Relaxed structures: CuAl2

In CuAl2, one Cu atom in 9 was replaced by Ni, Ag or Pt. All runs used one cell of 27 atoms, in which the atoms and the lattice relaxed.

CuAl2 (I4/mmm), relaxed in PBE+D3(BJ) (VASP):
{"group": "I4/mmm", "cell": {"a": 2.741, "c": 11.194}, "sites": [["Al", "4e", 0, 0, 0.3442], ["Cu", "2a", 0, 0, 0]]}

Ni substituting for Cu in CuAl2 (I4/mmm), 1 in 9, relaxed in PBE+D3(BJ) (VASP):
{"group": "I4/mmm", "cell": {"a": 8.202, "c": 11.2}, "sites": [["Al", "4e", 0, 0, 0.3427], ["Al", "16m", 0.1651, 0.1651, 0.1514], ["Al", "16n", 0, 0.3318, 0.3426], ["Cu", "8h", 0.1656, 0.1656, 0.5], ["Cu", "8i", 0, 0.3367, 0], ["Ni", "2a", 0, 0, 0]]}

Ag substituting for Cu in CuAl2 (I4/mmm), 1 in 9, relaxed in PBE+D3(BJ) (VASP):
{"group": "I4/mmm", "cell": {"a": 8.26, "c": 11.301}, "sites": [["Ag", "2a", 0, 0, 0], ["Al", "4e", 0, 0, 0.3478], ["Al", "16m", 0.1691, 0.1691, 0.161], ["Al", "16n", 0, 0.3339, 0.3455], ["Cu", "8h", 0.1693, 0.1693, 0.5], ["Cu", "8i", 0, 0.3352, 0]]}

Pt substituting for Cu in CuAl2 (I4/mmm), 1 in 9, relaxed in PBE+D3(BJ) (VASP):
{"group": "I4/mmm", "cell": {"a": 8.24, "c": 11.235}, "sites": [["Al", "4e", 0, 0, 0.3462], ["Al", "16m", 0.1676, 0.1676, 0.1562], ["Al", "16n", 0, 0.332, 0.3436], ["Cu", "8h", 0.1676, 0.1676, 0.5], ["Cu", "8i", 0, 0.3389, 0], ["Pt", "2a", 0, 0, 0]]}
